Relaxed structures: Li2PbO3

The outermost plane of Pb on both faces of a (010) film of Li2PbO3 was replaced by Cr, Zr or Sn. The film has 36 atoms in its cell. They relaxed, at the in-plane lattice that an earlier step gave it.

A (010) film of Li2PbO3, about 14 Å thick, relaxed in PBEsol:
36
Lattice="5.4671 -0.0013 0 -1.8906 5.0541 0 0 0 25.4525" pbc="T T F"
O 2.06 1.395 6.518
O -1.217 3.659 6.518
Pb 0.421 2.527 6.599
Li 4.1 -0.001 6.752
Li 1.367 0 7.868
Li 3.155 2.526 7.859
O 4.924 1.178 7.972
O 1.386 3.874 7.972
Pb 4.1 -0.001 9.592
O 2.32 1.23 9.684
Li 0.421 2.527 9.732
O 3.991 3.823 9.684
O -0.411 1.253 11.132
Li 3.155 2.526 11.135
O 1.254 3.8 11.132
Pb 1.367 0 11.23
O 2.261 1.263 12.726
Li 0.421 2.527 12.665
O -1.418 3.791 12.726
Li 4.1 -0.001 12.787
Pb 3.155 2.526 14.222
Li 1.367 0 14.318
O 4.933 1.272 14.321
O 1.377 3.78 14.321
Li 4.1 -0.001 15.721
O 2.202 1.296 15.769
O -1.359 3.757 15.769
Pb 0.421 2.527 15.86
O -0.402 1.347 17.48
O 1.245 3.706 17.48
Li 1.367 0 17.593
Li 3.155 2.526 17.584
Li 0.421 2.527 18.7
Pb 4.1 -0.001 18.854
O 2.462 1.131 18.935
O 3.848 3.921 18.935

A (010) film of Li2PbO3, about 14 Å thick, relaxed in r2SCAN:
36
Lattice="5.4671 -0.0013 0 -1.8906 5.0541 0 0 0 25.4525" pbc="T T F"
O 2.059 1.396 6.534
O -1.216 3.658 6.534
Pb 0.421 2.527 6.604
Li 4.1 -0.001 6.76
Li 1.367 0 7.876
Li 3.155 2.526 7.876
O 4.928 1.181 7.981
O 1.382 3.872 7.981
Pb 4.1 -0.001 9.592
O 2.323 1.223 9.691
Li 0.421 2.527 9.741
O 3.987 3.829 9.691
O -0.408 1.247 11.131
Li 3.155 2.526 11.124
O 1.251 3.806 11.131
Pb 1.367 0 11.238
O 2.261 1.263 12.726
Li 0.421 2.527 12.654
O -1.418 3.791 12.726
Li 4.1 -0.001 12.799
Pb 3.155 2.526 14.214
Li 1.367 0 14.328
O 4.93 1.278 14.321
O 1.381 3.774 14.321
Li 4.1 -0.001 15.711
O 2.199 1.303 15.761
O -1.356 3.751 15.761
Pb 0.421 2.527 15.861
O -0.406 1.345 17.471
O 1.249 3.708 17.471
Li 1.367 0 17.576
Li 3.155 2.526 17.577
Li 0.421 2.527 18.692
Pb 4.1 -0.001 18.849
O 2.463 1.13 18.918
O 3.848 3.922 18.918

A (010) film of Li2PbO3, about 14 Å thick, with Cr for the outermost Pb, relaxed in PBEsol:
36
Lattice="5.4671 -0.0013 0 -1.8906 5.0541 0 0 0 25.4174" pbc="T T F"
O 1.649 2.035 5.416
O -0.806 3.018 5.416
Li 4.1 -0.001 6.301
Cr 0.421 2.527 6.312
O -0.128 1.185 7.239
O 0.971 3.868 7.239
Li 1.367 0 8.146
Li 3.155 2.526 8.554
Pb 4.1 -0.001 9.456
O 2.068 1.361 9.555
O -1.225 3.692 9.555
Li 0.421 2.527 9.973
Pb 1.367 0 11.184
O -0.43 1.189 11.152
O 1.273 3.865 11.152
Li 3.155 2.526 11.263
Li 4.1 -0.001 12.663
O 2.261 1.263 12.709
O -1.418 3.791 12.709
Li 0.421 2.527 12.754
Li 1.367 0 14.154
Pb 3.155 2.526 14.234
O 4.952 1.337 14.266
O 1.359 3.715 14.266
Li 4.1 -0.001 15.444
O 2.454 1.165 15.863
O 3.857 3.887 15.863
Pb 0.421 2.527 15.961
Li 1.367 0 16.864
Li 3.155 2.526 17.271
O 4.65 1.34 18.179
O 1.66 3.712 18.179
Cr 4.1 -0.001 19.105
Li 0.421 2.527 19.117
O 2.873 0.491 20.001
O 3.437 4.561 20.001

A (010) film of Li2PbO3, about 14 Å thick, with Cr for the outermost Pb, relaxed in r2SCAN:
36
Lattice="5.4671 -0.0013 0 -1.8906 5.0541 0 0 0 25.4174" pbc="T T F"
O 1.657 2.061 5.381
O -0.814 2.992 5.381
Li 4.1 -0.001 6.251
Cr 0.421 2.527 6.273
O -0.1 1.178 7.199
O 0.943 3.876 7.199
Li 1.367 0 8.128
Li 3.155 2.526 8.563
Pb 4.1 -0.001 9.45
O 2.067 1.363 9.566
O -1.224 3.691 9.566
Li 0.421 2.527 9.99
O -0.431 1.179 11.149
O 1.274 3.875 11.149
Pb 1.367 0 11.188
Li 3.155 2.526 11.261
Li 4.1 -0.001 12.654
O 2.261 1.263 12.709
O -1.418 3.791 12.709
Li 0.421 2.527 12.763
Li 1.367 0 14.157
Pb 3.155 2.526 14.229
O 4.953 1.347 14.268
O 1.357 3.705 14.268
Li 4.1 -0.001 15.428
O 2.455 1.163 15.851
O 3.855 3.889 15.851
Pb 0.421 2.527 15.968
Li 1.367 0 16.854
Li 3.155 2.526 17.289
O 4.622 1.348 18.218
O 1.688 3.704 18.218
Cr 4.1 -0.001 19.145
Li 0.421 2.527 19.166
O 2.865 0.464 20.036
O 3.445 4.588 20.036

A (010) film of Li2PbO3, about 14 Å thick, with Zr for the outermost Pb, relaxed in PBEsol:
36
Lattice="5.4671 -0.0013 0 -1.8906 5.0541 0 0 0 25.4174" pbc="T T F"
O 1.999 1.44 6.382
O -1.156 3.614 6.382
Li 4.1 -0.001 6.584
Zr 0.421 2.527 6.801
Li 1.367 0 7.517
Li 3.155 2.526 7.477
O 4.944 1.185 7.907
O 1.367 3.868 7.907
Pb 4.1 -0.001 9.546
O 2.344 1.226 9.685
O 3.966 3.826 9.685
Li 0.421 2.527 9.862
O -0.417 1.254 11.108
Li 3.155 2.526 11.11
O 1.26 3.8 11.108
Pb 1.367 0 11.209
Li 4.1 -0.001 12.727
O 2.261 1.263 12.709
Li 0.421 2.527 12.69
O -1.418 3.791 12.709
Pb 3.155 2.526 14.208
Li 1.367 0 14.308
O 4.939 1.272 14.309
O 1.371 3.78 14.309
Li 4.1 -0.001 15.555
O 2.178 1.3 15.732
O -1.335 3.753 15.732
Pb 0.421 2.527 15.871
O -0.422 1.341 17.511
O 1.265 3.712 17.511
Li 1.367 0 17.94
Li 3.155 2.526 17.9
Zr 4.1 -0.001 18.617
Li 0.421 2.527 18.834
O 2.523 1.086 19.035
O 3.787 3.966 19.035

A (010) film of Li2PbO3, about 14 Å thick, with Zr for the outermost Pb, relaxed in r2SCAN:
36
Lattice="5.4671 -0.0013 0 -1.8906 5.0541 0 0 0 25.4174" pbc="T T F"
O 2.007 1.435 6.397
O -1.164 3.618 6.397
Li 4.1 -0.001 6.595
Zr 0.421 2.527 6.795
Li 1.367 0 7.531
Li 3.155 2.526 7.497
O 4.944 1.185 7.913
O 1.366 3.867 7.913
Pb 4.1 -0.001 9.547
O 2.347 1.218 9.693
O 3.963 3.835 9.693
Li 0.421 2.527 9.865
O -0.412 1.25 11.107
Li 3.155 2.526 11.097
O 1.255 3.804 11.107
Pb 1.367 0 11.218
Li 4.1 -0.001 12.741
O 2.261 1.263 12.709
Li 0.421 2.527 12.676
O -1.418 3.791 12.709
Pb 3.155 2.526 14.2
Li 1.367 0 14.32
O 4.934 1.276 14.311
O 1.376 3.776 14.311
Li 4.1 -0.001 15.552
O 2.175 1.308 15.725
O -1.332 3.745 15.725
Pb 0.421 2.527 15.871
O -0.422 1.341 17.504
O 1.265 3.713 17.504
Li 1.367 0 17.921
Li 3.155 2.526 17.886
Zr 4.1 -0.001 18.623
Li 0.421 2.527 18.823
O 2.515 1.091 19.021
O 3.795 3.961 19.021

A (010) film of Li2PbO3, about 14 Å thick, with Sn for the outermost Pb, relaxed in PBEsol:
36
Lattice="5.4671 -0.0013 0 -1.8906 5.0541 0 0 0 25.4174" pbc="T T F"
O 1.981 1.45 6.472
O -1.138 3.604 6.472
Li 4.1 -0.001 6.639
Sn 0.421 2.527 6.764
Li 1.367 0 7.703
Li 3.155 2.526 7.673
O 4.917 1.16 7.903
O 1.393 3.892 7.903
Pb 4.1 -0.001 9.553
O 2.328 1.229 9.676
O 3.983 3.823 9.676
Li 0.421 2.527 9.819
O -0.416 1.253 11.111
Li 3.155 2.526 11.112
O 1.259 3.8 11.111
Pb 1.367 0 11.211
Li 4.1 -0.001 12.741
O 2.261 1.263 12.709
Li 0.421 2.527 12.676
O -1.418 3.791 12.709
Pb 3.155 2.526 14.206
Li 1.367 0 14.306
O 4.938 1.273 14.307
O 1.372 3.78 14.307
Li 4.1 -0.001 15.598
O 2.194 1.297 15.741
O -1.351 3.756 15.741
Pb 0.421 2.527 15.864
O -0.395 1.366 17.514
O 1.238 3.688 17.514
Li 1.367 0 17.744
Li 3.155 2.526 17.715
Sn 4.1 -0.001 18.653
Li 0.421 2.527 18.778
O 2.541 1.076 18.945
O 3.769 3.976 18.945

A (010) film of Li2PbO3, about 14 Å thick, with Sn for the outermost Pb, relaxed in r2SCAN:
36
Lattice="5.4671 -0.0013 0 -1.8906 5.0541 0 0 0 25.4174" pbc="T T F"
O 1.979 1.452 6.487
O -1.136 3.601 6.487
Li 4.1 -0.001 6.644
Sn 0.421 2.527 6.775
Li 1.367 0 7.699
Li 3.155 2.526 7.676
O 4.923 1.164 7.913
O 1.387 3.888 7.913
Pb 4.1 -0.001 9.553
O 2.332 1.221 9.684
O 3.978 3.831 9.684
Li 0.421 2.527 9.831
O -0.413 1.247 11.109
Li 3.155 2.526 11.1
O 1.256 3.806 11.109
Pb 1.367 0 11.219
Li 4.1 -0.001 12.747
O 2.261 1.263 12.709
Li 0.421 2.527 12.67
O -1.418 3.791 12.709
Pb 3.155 2.526 14.198
Li 1.367 0 14.318
O 4.934 1.278 14.308
O 1.376 3.774 14.308
Li 4.1 -0.001 15.587
O 2.19 1.305 15.733
O -1.347 3.749 15.733
Pb 0.421 2.527 15.865
O -0.401 1.362 17.505
O 1.244 3.692 17.505
Li 1.367 0 17.741
Li 3.155 2.526 17.718
Sn 4.1 -0.001 18.642
Li 0.421 2.527 18.773
O 2.542 1.074 18.93
O 3.768 3.978 18.93
